Relaxed structures from a DFT study of interstitial Cl in ZrO2 (Pca21)

They can include metastable forms and reference structures, such as a clean host or a free molecule. Learned potentials proposed many of the starting structures, and made any amorphous part.

A periodic cell (ClO128Zr64, charge -1), relaxed in r2SCAN:
193
Lattice="0 10.1442 10.1948 0 10.1442 -10.1948 -10.5722 10.1442 0" pbc="T T T"
O -1.264 10.376 -8.959
O -3.836 15.105 -8.896
O -6.599 15.598 -8.879
O -9.184 20.123 -8.94
O -7.284 18.188 -8.314
O -1.97 13.139 -8.245
Zr -0.179 8.998 -7.674
Zr -2.814 11.34 -7.624
Zr -5.511 13.98 -7.644
Zr -8.114 16.441 -7.625
O -1.382 10.355 -6.377
O -4.059 15.002 -6.37
O -6.693 15.442 -6.354
O -9.343 20.107 -6.371
O -8.661 22.521 -5.906
O -0.704 7.954 -5.846
O -8.638 17.413 -5.769
O -3.365 17.385 -5.796
O -5.977 18.112 -5.812
O -3.239 12.247 -5.65
O -0.647 13.066 -5.748
O -5.95 13.09 -5.639
Zr -2.451 8.975 -5.109
Zr -5.089 11.327 -5.138
Zr -7.756 14.03 -5.137
Zr -2.469 14.033 -5.091
Zr -10.426 16.405 -5.087
Zr -5.147 16.373 -5.11
Zr -7.756 19.118 -5.075
Zr -10.346 21.475 -5.063
O -3.873 20.03 -3.919
O -1.233 5.24 -3.815
O -3.864 9.936 -3.83
O -6.5 10.346 -3.817
O -1.191 10.342 -3.829
O -9.167 14.999 -3.836
O -3.865 15.012 -3.824
O -6.525 15.394 -3.83
O -1.218 15.409 -3.817
O -9.099 20.126 -3.804
O -6.444 20.49 -3.768
O -9.134 25.173 -3.848
O -7.216 23.183 -3.548
O -1.914 7.976 -3.253
O -9.871 17.396 -3.251
O -7.217 18.074 -3.283
O -1.93 18.089 -3.295
O -4.595 12.294 -3.219
O -1.914 13.045 -3.216
O -7.264 13.059 -3.207
O -4.593 17.365 -3.243
O -9.785 22.485 -3.183
Zr -0.152 3.878 -2.556
Zr -2.814 6.284 -2.595
Zr -5.454 8.964 -2.564
Zr -8.084 11.323 -2.563
Zr -2.803 11.328 -2.579
Zr -5.453 14.014 -2.567
Zr -0.136 14.038 -2.555
Zr -8.079 16.362 -2.599
Zr -2.807 16.394 -2.561
Zr -0.111 9.005 -2.546
Zr -5.455 19.06 -2.514
Zr -7.906 21.591 -2.443
O -6.109 22.527 -1.582
O -4.071 20.138 -1.362
O -1.322 5.404 -1.294
O -4.055 9.932 -1.291
O -6.703 10.316 -1.274
O -1.423 10.348 -1.291
O -9.311 15.016 -1.289
O -4.051 15.015 -1.281
O -6.69 15.408 -1.29
O -1.412 15.421 -1.269
O -9.36 20.151 -1.253
O -9.331 25.176 -1.278
O -6.663 25.4 -1.281
O -6.795 20.267 -1.193
O -8.615 17.393 -0.771
O -0.691 3 -0.651
O -3.326 7.215 -0.7
O -5.994 7.917 -0.711
O -0.663 8.019 -0.673
O -8.629 12.315 -0.703
O -3.322 12.317 -0.719
O -5.982 13.034 -0.713
O -0.654 13.063 -0.687
O -3.343 17.422 -0.725
O -5.988 18.063 -0.666
O -0.71 18.121 -0.716
O -8.616 27.53 -0.713
Cl -3.236 22.39 -0.458
O -8.529 22.461 -0.513
Zr -5.132 6.208 -0.007
Zr -7.773 8.958 -0.002
Zr -2.481 8.96 -0.029
Zr -5.114 11.319 -0.032
Zr -10.407 11.352 -0.039
Zr -7.758 14.038 -0.023
Zr -2.47 14.035 -0.017
Zr -10.33 16.448 -0.035
Zr -5.11 16.385 -0.01
Zr -2.525 19.149 -0.029
Zr -10.414 21.481 0.007
Zr -10.414 26.549 -0.018
Zr -2.333 4.256 0.078
Zr -7.852 19.052 0.063
Zr -5.46 21.505 0.08
Zr -7.73 24.214 0.158
O -5.812 23.483 0.546
O -3.877 9.953 1.237
O -1.248 10.345 1.245
O -3.98 20.089 1.224
O -1.162 5.376 1.322
O -6.513 10.36 1.265
O -9.139 15.046 1.263
O -3.842 15.041 1.263
O -6.506 15.411 1.252
O -1.228 15.44 1.281
O -9.214 20.104 1.303
O -9.192 25.192 1.28
O -6.672 20.532 1.359
O -4.594 7.282 1.832
O -9.892 12.333 1.805
O -4.574 12.338 1.778
O -7.237 13.047 1.817
O -1.945 13.054 1.818
O -9.808 17.463 1.775
O -1.971 18.153 1.826
O -9.884 27.574 1.823
O -1.954 7.993 1.859
O -4.59 17.39 1.881
O -7.204 18.114 1.865
O -9.943 22.442 1.913
O -4.675 22.264 2.333
O -7.49 23.371 2.31
Zr -5.469 8.962 2.532
Zr -0.175 8.985 2.519
Zr -8.096 11.331 2.522
Zr -2.809 11.327 2.491
Zr -5.429 14.038 2.502
Zr -8.087 16.407 2.536
Zr -2.796 16.417 2.545
Zr -0.149 3.863 2.585
Zr -2.821 6.297 2.606
Zr -0.183 14.055 2.551
Zr -5.438 19.124 2.554
Zr -8.172 21.494 2.641
O -1.418 5.273 3.844
O -4.061 9.956 3.77
O -1.418 10.338 3.793
O -6.721 10.354 3.838
O -4.061 15.023 3.804
O -9.355 15.078 3.799
O -6.678 15.445 3.787
O -1.439 15.388 3.835
O -3.997 20.028 3.824
O -9.365 20.097 3.844
O -9.369 25.195 3.831
O -6.696 20.486 3.855
O -0.702 7.943 4.348
O -3.323 12.319 4.289
O -5.975 13.033 4.278
O -0.692 13.04 4.401
O -8.626 17.414 4.38
O -3.313 17.382 4.419
O -5.965 18.127 4.408
O -8.636 22.401 4.555
Zr -2.466 8.939 5.026
Zr -5.126 11.331 5.037
Zr -7.762 14.066 4.994
Zr -2.499 13.997 5.096
Zr -10.406 16.401 5.103
Zr -5.102 16.409 5.064
Zr -7.755 19.106 5.11
Zr -10.423 21.477 5.109
O -1.23 10.281 6.322
O -3.853 15.05 6.34
O -6.502 15.433 6.347
O -9.16 20.074 6.385
O -4.397 12.393 6.698
O -1.893 12.98 6.928
O -9.853 17.376 6.949
O -4.576 17.401 6.941
O -7.228 18.099 6.945
O -9.905 22.421 7.008
Zr -2.787 11.191 7.433
Zr -5.454 13.987 7.525
Zr -0.146 8.933 7.65
Zr -8.069 16.36 7.649
O -1.41 10.345 8.854
O -4.006 14.97 8.902
O -9.342 20.086 8.925

A periodic cell (ClO128Zr64, charge +1), relaxed in r2SCAN:
193
Lattice="0 10.1442 10.1948 0 10.1442 -10.1948 -10.5722 10.1442 0" pbc="T T T"
O -1.26 10.365 -8.951
O -3.87 15.052 -8.9
O -6.552 15.448 -8.909
O -9.176 20.117 -8.933
O -7.252 18.129 -8.351
O -1.958 13.142 -8.258
Zr -0.182 8.991 -7.665
Zr -2.823 11.367 -7.64
Zr -5.477 14.006 -7.63
Zr -8.104 16.431 -7.623
O -1.418 10.355 -6.383
O -4.088 15.021 -6.365
O -6.712 15.418 -6.359
O -9.355 20.098 -6.368
O -8.643 22.492 -5.855
O -0.718 7.96 -5.84
O -3.311 12.301 -5.754
O -0.673 13.052 -5.772
O -8.643 17.407 -5.794
O -3.379 17.391 -5.808
O -5.997 18.102 -5.819
O -5.979 13.062 -5.74
Zr -2.473 8.985 -5.117
Zr -5.121 11.323 -5.109
Zr -7.772 14.031 -5.114
Zr -2.479 14.034 -5.097
Zr -10.431 16.407 -5.094
Zr -5.153 16.384 -5.096
Zr -7.768 19.112 -5.093
Zr -10.39 21.476 -5.091
O -3.886 20.039 -3.896
O -1.231 5.237 -3.817
O -3.866 9.946 -3.824
O -6.51 10.333 -3.805
O -1.205 10.334 -3.83
O -9.166 15.011 -3.828
O -3.866 15.02 -3.824
O -6.523 15.39 -3.825
O -1.22 15.404 -3.81
O -9.117 20.123 -3.805
O -6.481 20.487 -3.786
O -9.138 25.168 -3.811
O -7.187 23.177 -3.391
O -1.926 7.971 -3.271
O -4.592 12.314 -3.252
O -1.93 13.031 -3.251
O -9.872 17.403 -3.265
O -7.224 18.081 -3.282
O -1.939 18.096 -3.291
O -7.251 13.037 -3.248
O -4.598 17.374 -3.248
O -9.831 22.48 -3.247
Zr -0.153 3.881 -2.551
Zr -2.802 6.296 -2.585
Zr -5.459 8.955 -2.558
Zr -2.811 11.325 -2.563
Zr -5.45 14.02 -2.556
Zr -0.162 14.033 -2.553
Zr -8.087 16.365 -2.59
Zr -2.809 16.393 -2.558
Zr -0.143 8.981 -2.549
Zr -8.088 11.324 -2.545
Zr -5.474 19.059 -2.548
Zr -8.04 21.516 -2.536
O -1.331 5.396 -1.293
O -4.072 9.932 -1.279
O -6.713 10.31 -1.265
O -1.436 10.339 -1.286
O -9.314 15.021 -1.286
O -4.066 15.017 -1.277
O -6.698 15.413 -1.283
O -1.431 15.414 -1.267
O -9.372 20.124 -1.261
O -4.069 20.094 -1.335
O -5.797 22.733 -1.31
O -9.373 25.184 -1.251
O -6.688 25.377 -1.29
O -6.786 20.359 -1.218
O -8.62 17.394 -0.767
O -0.679 3.001 -0.655
O -3.333 7.216 -0.701
O -6.012 7.901 -0.736
O -0.681 8.005 -0.687
O -8.639 12.321 -0.713
O -3.35 12.32 -0.723
O -6 13.023 -0.727
O -0.69 13.04 -0.715
O -3.351 17.402 -0.713
O -5.984 18.107 -0.665
O -0.711 18.117 -0.733
O -8.571 22.494 -0.7
O -8.627 27.52 -0.704
Cl -3.185 22.353 -0.424
Zr -5.144 6.22 -0.012
Zr -7.783 8.956 -0.001
Zr -2.489 8.958 -0.015
Zr -5.128 11.317 -0.016
Zr -10.41 11.352 -0.022
Zr -7.762 14.038 -0.013
Zr -2.486 14.029 -0.013
Zr -10.338 16.448 -0.028
Zr -5.129 16.386 -0.006
Zr -7.843 19.056 0.044
Zr -2.48 19.105 -0.035
Zr -10.419 21.476 -0.009
Zr -10.44 26.566 0.003
Zr -2.334 4.242 0.078
Zr -5.288 21.2 0.119
O -6.012 23.169 0.073
Zr -7.886 24.231 0.09
O -1.186 5.381 1.318
O -3.876 9.95 1.252
O -6.517 10.332 1.272
O -1.238 10.346 1.252
O -9.156 15.032 1.274
O -3.861 15.024 1.263
O -6.513 15.392 1.26
O -1.236 15.417 1.281
O -3.943 20.013 1.264
O -9.19 20.118 1.29
O -9.204 25.214 1.308
O -6.623 20.424 1.373
O -4.601 7.261 1.817
O -9.889 12.328 1.827
O -4.586 12.326 1.808
O -7.234 13.028 1.821
O -1.947 13.038 1.826
O -9.826 17.453 1.781
O -1.949 18.115 1.799
O -9.882 22.495 1.822
O -9.88 27.579 1.828
O -1.964 7.991 1.861
O -4.605 17.356 1.882
O -7.221 18.069 1.854
O -4.671 22.333 2.073
O -7.347 23.277 2.053
Zr -5.461 8.96 2.534
Zr -0.175 8.975 2.523
Zr -8.1 11.328 2.531
Zr -2.814 11.321 2.513
Zr -5.445 14.031 2.521
Zr -2.802 16.401 2.534
Zr -0.153 3.876 2.581
Zr -2.833 6.295 2.598
Zr -0.187 14.047 2.551
Zr -8.099 16.384 2.55
Zr -5.458 19.049 2.612
Zr -8.139 21.482 2.601
O -1.431 5.272 3.844
O -4.069 9.951 3.787
O -6.72 10.339 3.831
O -1.423 10.335 3.797
O -9.357 15.047 3.834
O -4.056 15.013 3.806
O -6.696 15.414 3.803
O -1.438 15.399 3.831
O -9.372 20.105 3.834
O -4.047 20.081 3.828
O -9.369 25.183 3.835
O -6.722 20.477 3.864
O -3.336 12.308 4.346
O -5.982 13.038 4.343
O -0.71 7.943 4.354
O -0.709 13.03 4.374
O -8.641 17.408 4.379
O -3.346 17.412 4.373
O -5.998 18.111 4.419
O -8.654 22.451 4.44
Zr -2.472 8.935 5.033
Zr -5.102 16.407 5.047
Zr -5.136 11.324 5.051
Zr -7.77 14.037 5.059
Zr -2.479 14.006 5.08
Zr -10.412 16.4 5.108
Zr -7.787 19.104 5.117
Zr -10.417 21.478 5.093
O -1.235 10.297 6.318
O -3.848 15.059 6.33
O -6.512 15.462 6.332
O -9.165 20.097 6.38
O -4.488 12.363 6.802
O -1.921 12.988 6.928
O -9.857 17.387 6.942
O -4.579 17.395 6.926
O -7.243 18.103 6.948
O -9.891 22.45 6.96
Zr -2.781 11.209 7.446
Zr -5.392 14.101 7.467
Zr -0.151 8.95 7.632
Zr -8.081 16.381 7.66
O -1.411 10.336 8.849
O -4.022 14.977 8.902
O -9.355 20.089 8.926

A periodic cell (ClO128Zr64, charge +3), relaxed in r2SCAN:
193
Lattice="0 10.1442 10.1948 0 10.1442 -10.1948 -10.5722 10.1442 0" pbc="T T T"
O -1.274 10.321 -8.891
O -3.844 15.045 -8.927
O -6.495 15.412 -8.926
O -9.241 19.968 -8.836
O -1.914 13.009 -8.393
O -7.223 18.087 -8.357
Zr -5.447 14.042 -7.654
Zr -0.22 8.891 -7.633
Zr -2.825 11.335 -7.625
Zr -8.092 16.367 -7.642
O -4.056 15.035 -6.377
O -6.703 15.398 -6.377
O -1.452 10.318 -6.345
O -9.426 20.055 -6.283
O -6.765 20.419 -6.301
O -0.744 7.919 -5.82
O -3.362 12.336 -5.811
O -5.994 13.031 -5.823
O -0.726 13.026 -5.839
O -8.63 17.382 -5.794
O -3.353 17.425 -5.834
O -5.995 18.085 -5.8
O -8.696 22.472 -5.81
Zr -2.501 8.953 -5.085
Zr -5.124 11.338 -5.103
Zr -7.759 14.03 -5.105
Zr -2.48 14.039 -5.111
Zr -10.416 16.377 -5.121
Zr -5.113 16.391 -5.103
Zr -7.776 19.059 -5.02
Zr -10.478 21.497 -5.034
O -1.217 5.274 -3.817
O -3.877 9.956 -3.816
O -6.516 10.333 -3.812
O -1.238 10.327 -3.797
O -9.168 15.024 -3.837
O -3.857 15.039 -3.835
O -6.521 15.413 -3.842
O -1.225 15.408 -3.821
O -9.149 20.122 -3.788
O -3.853 20.121 -3.817
O -6.483 20.481 -3.793
O -9.152 25.172 -3.828
O -1.935 7.965 -3.252
O -4.572 12.339 -3.262
O -7.207 13.037 -3.255
O -1.918 13.02 -3.293
O -9.855 17.44 -3.3
O -4.563 17.419 -3.272
O -1.913 18.126 -3.252
O -9.869 22.488 -3.253
O -7.196 23.16 -3.327
O -7.199 18.132 -3.228
Zr -8.074 11.289 -2.684
Zr -0.164 3.899 -2.571
Zr -2.794 11.325 -2.575
Zr -5.408 14.06 -2.577
Zr -8.122 16.45 -2.634
Zr -2.789 16.405 -2.577
Zr -2.79 6.261 -2.546
Zr -5.445 8.939 -2.544
Zr -0.16 8.979 -2.534
Zr -0.153 14.047 -2.542
Zr -5.414 19.128 -2.53
Zr -8.079 21.483 -2.538
O -6.6 15.643 -1.351
O -1.397 5.258 -1.267
O -4.065 9.97 -1.276
O -1.425 10.348 -1.26
O -9.306 15.069 -1.309
O -4.004 15.063 -1.284
O -1.393 15.444 -1.271
O -9.349 20.104 -1.253
O -4.058 20.139 -1.269
O -6.706 20.502 -1.26
O -9.338 25.192 -1.277
O -6.759 10.376 -1.247
O -0.632 2.881 -0.717
O -3.351 7.278 -0.73
O -6.003 7.982 -0.708
O -0.696 7.969 -0.716
O -3.33 12.359 -0.747
O -8.519 12.55 -0.664
O -0.703 13.054 -0.715
O -5.926 13.247 -0.724
O -8.607 17.387 -0.706
O -3.32 17.435 -0.746
O -0.678 18.148 -0.679
O -5.936 18.184 -0.654
O -8.636 22.493 -0.725
O -3.335 22.502 -0.734
O -5.988 23.186 -0.744
O -8.656 27.571 -0.746
Zr -7.675 14.484 -0.116
Zr -2.47 3.898 0.001
Zr -5.111 6.255 -0.011
Zr -7.783 8.87 0.041
Zr -2.474 8.97 0.006
Zr -4.978 11.388 -0.032
Zr -2.45 14.078 -0.009
Zr -10.42 16.438 0.012
Zr -5.032 16.481 -0.012
Zr -7.759 19.124 0.002
Zr -2.502 19.131 -0.005
Zr -10.404 21.483 0.005
Zr -5.13 21.493 0.005
Zr -7.759 24.187 -0.011
Zr -10.417 26.542 0.002
Zr -10.543 11.292 0.075
Cl -7.507 11.775 0.386
O -1.193 5.254 1.283
O -3.837 10.011 1.267
O -1.207 10.342 1.292
O -9.102 15.065 1.274
O -3.828 15.065 1.287
O -6.472 15.407 1.283
O -1.212 15.406 1.278
O -9.14 20.11 1.288
O -3.874 20.111 1.284
O -6.508 20.498 1.288
O -9.145 25.165 1.265
O -6.452 10.313 1.372
O -7.368 12.906 1.581
O -4.566 7.273 1.816
O -1.93 7.96 1.815
O -4.595 12.388 1.777
O -1.943 13.034 1.82
O -9.869 17.416 1.838
O -4.561 17.417 1.839
O -7.222 18.111 1.841
O -1.949 18.093 1.811
O -9.861 22.475 1.843
O -4.571 22.492 1.825
O -7.219 23.182 1.824
O -9.884 12.278 1.858
O -9.88 27.495 1.865
Zr -0.157 3.882 2.547
Zr -2.788 6.261 2.545
Zr -0.161 8.977 2.549
Zr -0.159 14.024 2.538
Zr -5.449 19.125 2.537
Zr -5.421 8.918 2.605
Zr -2.789 11.344 2.561
Zr -5.339 14.093 2.578
Zr -2.782 16.415 2.566
Zr -8.1 16.451 2.589
Zr -8.084 21.481 2.553
Zr -8.264 11.134 2.765
O -1.416 5.258 3.822
O -4.089 9.985 3.834
O -1.437 10.339 3.844
O -9.353 15.021 3.826
O -4.065 15.037 3.834
O -6.7 15.384 3.806
O -1.425 15.386 3.831
O -9.358 20.099 3.836
O -4.083 20.103 3.835
O -6.71 20.475 3.836
O -9.347 25.151 3.816
O -6.074 12.965 4.212
O -3.391 12.376 4.347
O -0.71 7.959 4.377
O -0.712 13.017 4.38
O -8.642 17.394 4.395
O -3.362 17.4 4.386
O -6.009 18.092 4.366
O -8.628 22.454 4.419
Zr -2.474 8.96 5.115
Zr -5.143 11.338 5.101
Zr -7.768 14.044 5.092
Zr -2.471 14.03 5.111
Zr -10.428 16.403 5.099
Zr -5.13 16.423 5.106
Zr -7.762 19.097 5.078
Zr -10.419 21.47 5.097
O -1.203 10.347 6.402
O -3.857 15.048 6.372
O -6.512 15.398 6.354
O -9.153 20.07 6.374
O -4.558 12.368 6.882
O -1.907 13.038 6.923
O -9.87 17.41 6.937
O -4.581 17.414 6.926
O -7.214 18.103 6.923
O -9.826 22.48 6.962
Zr -2.805 11.342 7.638
Zr -5.438 14.049 7.642
Zr -8.094 16.393 7.619
Zr -0.151 8.97 7.68
O -1.445 10.347 8.947
O -4.053 15.041 8.92
O -6.701 15.429 8.91
O -9.349 20.263 8.968

A periodic cell (ClO128Zr64, atomic moments summing to 0.9 μB), relaxed in r2SCAN:
193
Lattice="0 10.1442 10.1948 0 10.1442 -10.1948 -10.5722 10.1442 0" pbc="T T T"
O -1.261 10.369 -8.951
O -3.859 15.07 -8.902
O -6.576 15.527 -8.887
O -9.176 20.118 -8.93
O -1.961 13.138 -8.253
O -7.264 18.152 -8.336
Zr -0.18 8.991 -7.665
Zr -5.5 13.992 -7.661
Zr -2.818 11.348 -7.634
Zr -8.107 16.432 -7.621
O -1.403 10.351 -6.376
O -4.081 15.006 -6.379
O -6.701 15.427 -6.358
O -9.351 20.1 -6.36
O -8.648 22.502 -5.874
O -0.709 7.95 -5.844
O -0.658 13.052 -5.763
O -8.638 17.411 -5.784
O -3.37 17.382 -5.804
O -5.984 18.101 -5.817
O -3.276 12.273 -5.715
O -5.956 13.07 -5.703
Zr -2.458 8.975 -5.11
Zr -5.101 11.324 -5.118
Zr -7.754 14.024 -5.128
Zr -2.474 14.027 -5.096
Zr -10.421 16.402 -5.091
Zr -5.15 16.372 -5.106
Zr -7.759 19.113 -5.077
Zr -10.365 21.476 -5.067
O -3.872 20.032 -3.904
O -1.224 5.233 -3.815
O -3.854 9.94 -3.823
O -6.497 10.332 -3.81
O -1.187 10.329 -3.824
O -9.158 15.003 -3.832
O -3.861 15.013 -3.826
O -6.517 15.387 -3.826
O -1.216 15.4 -3.813
O -9.085 20.136 -3.788
O -6.45 20.489 -3.768
O -9.132 25.17 -3.827
O -7.207 23.187 -3.463
O -1.913 7.966 -3.263
O -9.864 17.402 -3.263
O -7.212 18.073 -3.285
O -1.931 18.086 -3.294
O -4.587 12.305 -3.24
O -7.248 13.038 -3.237
O -1.916 13.029 -3.244
O -4.59 17.367 -3.25
O -9.802 22.48 -3.209
Zr -0.144 3.876 -2.552
Zr -2.802 6.286 -2.593
Zr -5.453 8.956 -2.559
Zr -8.082 11.321 -2.552
Zr -2.801 11.324 -2.566
Zr -5.449 14.014 -2.56
Zr -0.146 14.033 -2.552
Zr -8.077 16.361 -2.594
Zr -2.806 16.389 -2.559
Zr -0.121 8.988 -2.542
Zr -5.459 19.054 -2.522
Zr -7.963 21.552 -2.48
O -5.954 22.559 -1.52
O -1.325 5.396 -1.292
O -4.065 9.929 -1.281
O -6.709 10.308 -1.267
O -1.431 10.336 -1.283
O -9.31 15.017 -1.285
O -4.057 15.014 -1.279
O -6.693 15.404 -1.283
O -1.418 15.412 -1.267
O -4.081 20.125 -1.342
O -9.345 25.172 -1.262
O -6.672 25.392 -1.282
O -9.369 20.134 -1.249
O -6.8 20.289 -1.205
O -8.619 17.388 -0.771
O -3.33 7.21 -0.704
O -6.002 7.906 -0.726
O -0.675 8.004 -0.683
O -8.633 12.315 -0.709
O -3.336 12.318 -0.723
O -5.991 13.023 -0.722
O -0.673 13.045 -0.706
O -3.348 17.414 -0.724
O -5.988 18.072 -0.663
O -0.713 18.115 -0.722
O -8.622 27.526 -0.712
O -0.68 2.999 -0.649
O -8.541 22.47 -0.609
Cl -3.202 22.377 -0.445
Zr -5.14 6.212 -0.011
Zr -7.777 8.955 0.002
Zr -2.486 8.953 -0.018
Zr -5.119 11.316 -0.021
Zr -10.409 11.351 -0.026
Zr -7.759 14.032 -0.017
Zr -2.477 14.029 -0.013
Zr -10.331 16.445 -0.031
Zr -5.115 16.381 -0.004
Zr -2.51 19.128 -0.027
Zr -10.419 21.475 0.001
Zr -10.424 26.554 -0.008
Zr -2.333 4.242 0.079
Zr -7.851 19.044 0.058
Zr -5.384 21.368 0.107
Zr -7.803 24.214 0.125
O -5.896 23.353 0.37
O -3.874 9.947 1.247
O -3.966 20.055 1.243
O -1.175 5.377 1.32
O -6.512 10.341 1.27
O -1.241 10.338 1.251
O -9.148 15.035 1.272
O -3.849 15.029 1.267
O -6.509 15.398 1.259
O -1.229 15.425 1.282
O -9.207 20.104 1.301
O -9.195 25.201 1.294
O -6.657 20.475 1.367
O -4.595 7.269 1.819
O -9.886 12.328 1.821
O -4.578 12.328 1.796
O -7.233 13.033 1.82
O -1.941 13.04 1.818
O -9.817 17.45 1.783
O -1.961 18.133 1.814
O -9.88 27.574 1.824
O -1.958 7.984 1.86
O -4.595 17.374 1.878
O -7.212 18.087 1.863
O -9.911 22.465 1.863
O -4.671 22.297 2.19
O -7.436 23.333 2.21
Zr -5.464 8.957 2.535
Zr -0.175 8.973 2.524
Zr -8.095 11.327 2.533
Zr -2.806 11.32 2.501
Zr -5.434 14.031 2.515
Zr -8.091 16.392 2.549
Zr -2.798 16.407 2.541
Zr -0.15 3.868 2.583
Zr -2.832 6.289 2.6
Zr -0.183 14.047 2.554
Zr -5.446 19.089 2.58
Zr -8.16 21.478 2.627
O -1.425 5.269 3.842
O -4.062 9.948 3.781
O -6.719 10.339 3.837
O -1.42 10.33 3.799
O -4.058 15.016 3.811
O -9.355 15.057 3.819
O -6.686 15.425 3.799
O -1.438 15.388 3.836
O -9.368 20.094 3.843
O -4.024 20.055 3.83
O -9.366 25.184 3.834
O -6.708 20.478 3.863
O -3.328 12.309 4.312
O -5.98 13.029 4.311
O -0.703 7.935 4.354
O -0.699 13.027 4.388
O -8.633 17.407 4.382
O -3.328 17.396 4.394
O -5.98 18.115 4.408
O -8.644 22.421 4.5
Zr -2.466 8.929 5.032
Zr -5.129 11.321 5.042
Zr -7.764 14.05 5.03
Zr -2.488 13.995 5.09
Zr -10.407 16.393 5.109
Zr -5.101 16.408 5.058
Zr -7.766 19.1 5.117
Zr -10.418 21.471 5.105
O -1.229 10.283 6.325
O -3.847 15.051 6.339
O -6.497 15.439 6.345
O -9.157 20.081 6.388
O -4.425 12.386 6.728
O -1.898 12.978 6.93
O -9.852 17.377 6.946
O -4.572 17.398 6.932
O -7.23 18.091 6.944
O -9.893 22.432 6.982
Zr -2.781 11.196 7.449
Zr -5.41 14.045 7.508
Zr -0.147 8.935 7.646
Zr -8.072 16.365 7.657
O -1.411 10.333 8.857
O -4.01 14.971 8.902
O -9.351 20.086 8.93
